Tetragonal Ti6NbWFe4 from first principles

Ti6NbWFe4 was derived from Ti3MoFe2 (P4/mmm) by replacing 50% of the Mo by W in an ordered pattern, then replacing Mo by Nb.

Method
The geometry is from r2SCAN (VASP, 450 eV cutoff) under symmetry constraints. Single-point runs followed with LDA (VASP). Values from PBEsol (GPAW) and the machine-learned potential PET-OMat-S follow a separate relaxation.

Computing times, on virtual CPUs of a shared Intel Xeon server
Method | k-points | One run
r2SCAN (VASP) | 8×8×8 | not given
r2SCAN (GPAW) | 8×8×8 | 25 min on 8 CPUs
PBEsol (GPAW) | 8×8×8 | 6.6 min on 8 CPUs
LDA (VASP) | 8×8×8 | not given
mBEEF (VASP) | 8×8×8 | not given
SCAN (VASP) | 8×8×8 | not given
PET-OMat-S | n/a | under 1 s on 1 CPU
One run is the wall time to compute the 12-atom cell from scratch, at fixed geometry with those k-points, plus any analysis of its bands, orbitals and charges, which differs between methods.

The properties listed below are for a state with no moment on Fe. The density of states is a broadened average over interpolated bands, and can be 20% or more from the value at the Fermi level itself.

Structure
{"space_group": "I4/mmm (No. 139)", "abc_angstrom": [4.191, 4.191, 19.217], "angles": [90, 90, 90], "sites": [["Ti", "4d", 0, 0.5, 0.25], ["Ti", "8g", 0, 0.5, 0.0978], ["Fe", "4e", 0, 0, 0.3265], ["Fe", "4e", 0, 0, 0.1733], ["W", "2b", 0, 0, 0.5], ["Nb", "2a", 0, 0, 0]]}

Properties
Formation energy (eV/atom): r2SCAN gives −0.106, PBEsol gives −0.269, PET-OMat-S gives −0.240
Volume per atom (Å³): r2SCAN gives 14.07, PBEsol gives 13.75, PET-OMat-S gives 14.27
Bulk modulus (GPa): PET-OMat-S gives 172
Density of states within 0.4 eV of E_F (states/eV per atom): r2SCAN gives 0.60, PBEsol gives 0.72, LDA gives 0.78

It has no band gap in r2SCAN, and the states at the Fermi level are mainly Ti d and Fe d.

Stability
At 0 K, PET-OMat-S finds no imaginary vibration in a supercell of 48 atoms.